Relaxed structures: RuIrGe

In RuIrGe, every Ru atom was replaced by Ni, Mo or Os. Each began in the structure of RuIrGe, and the atoms and the lattice relaxed within its symmetry.

RuIrGe (P4/nmm), unstable to distortion according to a learned potential, relaxed in PBEsol (VASP):
{"group": "P4/nmm", "origin": 2, "cell": {"a": 3.813, "c": 6.065}, "sites": [["Ge", "2c", 0.25, 0.25, 0.7181], ["Ir", "2c", 0.25, 0.25, 0.3192], ["Ru", "2a", 0.25, 0.75, 0]]}

NiIrGe (P4/nmm), held on the lattice of RuIrGe, relaxed in PBEsol (VASP):
{"group": "P4/nmm", "origin": 2, "cell": {"a": 3.814, "c": 6.064}, "sites": [["Ge", "2c", 0.25, 0.25, 0.7399], ["Ir", "2c", 0.25, 0.25, 0.3359], ["Ni", "2a", 0.25, 0.75, 0]]}
